Tetragonal Zr4CoPt from first principles

The starting structure is a calculated one, made by putting other elements into a structure from the Materials Project or the Crystallography Open Database and relaxing it with the learned potential PET-OMat.

Method
VASP relaxed the cell in r2SCAN, with PBE PAW potentials (Co, Zr_sv, Pt), a 450 eV cutoff, Gaussian smearing of 0.1 eV. A copy was also relaxed with PBEsol (Quantum ESPRESSO) and the machine-learned potential PET-OMat-S.

Computing times, on virtual CPUs of a shared Intel Xeon server
Method | k-points | One run
r2SCAN (VASP) | 8×8×8 | not given
r2SCAN (GPAW) | 8×8×8 | 2 min on 8 CPUs
PBEsol (Quantum ESPRESSO) | 8×8×8 | not given
LAK (VASP) | 8×8×8 | not given
MN12-L (VASP) | 8×8×8 | not given
PET-OMat-S | n/a | under 1 s on 1 CPU
PBEsol+DMFT (w2dynamics) | 8×8×8 | not given
One run is the wall time to compute the 6-atom cell from scratch, at fixed geometry with those k-points, plus any analysis of its bands, orbitals and charges, which differs between methods. DMFT's k-points and times are for primitive cells, which can have fewer atoms, and one run covers its bands and all the iterations of its loop.

The properties listed below are for a state with no moment on Co. The density of states is a broadened average over interpolated bands, and can be 20% or more from the value at the Fermi level itself.

Structure
The crystal is tetragonal (I422). Its primitive cell in fractional coordinates:
a, b, c = 5.357, 5.357, 5.357 Å; α, β, γ = 105.04°, 105.04°, 118.75°
Co 0 0 0
Zr 0.9148 0.4148 0.8295
Zr 0.4148 0.5852 0.5
Zr 0.5852 0.0852 0.1705
Zr 0.0852 0.9148 0.5
Pt 0.5 0.5 0

Properties
Property | Method and value
Formation energy (eV/atom) | r2SCAN gives −0.501, PBEsol gives −0.517, PET-OMat-S gives −0.515
Volume per atom (Å³) | r2SCAN gives 19.33, PBEsol gives 18.67, PET-OMat-S gives 19.48
Bulk modulus (GPa) | PET-OMat-S gives 124
Density of states within 0.4 eV of E_F (states/eV per atom) | r2SCAN gives 1.21, PBEsol gives 1.25

It has no band gap in r2SCAN, and the states at the Fermi level are mainly Zr d and Co d. Dynamical mean-field theory (PBEsol+DMFT in w2dynamics; U = 7.3 eV and J = 0.88 eV on Co d) describes the paramagnet at 600 K. Such results depend on U and J. The paramagnet is a Fermi liquid. It has a mass enhancement of 1.1 and no large unscreened d moment.

Stability
At 0 K, PET-OMat-S finds no imaginary vibration in a supercell of 48 atoms.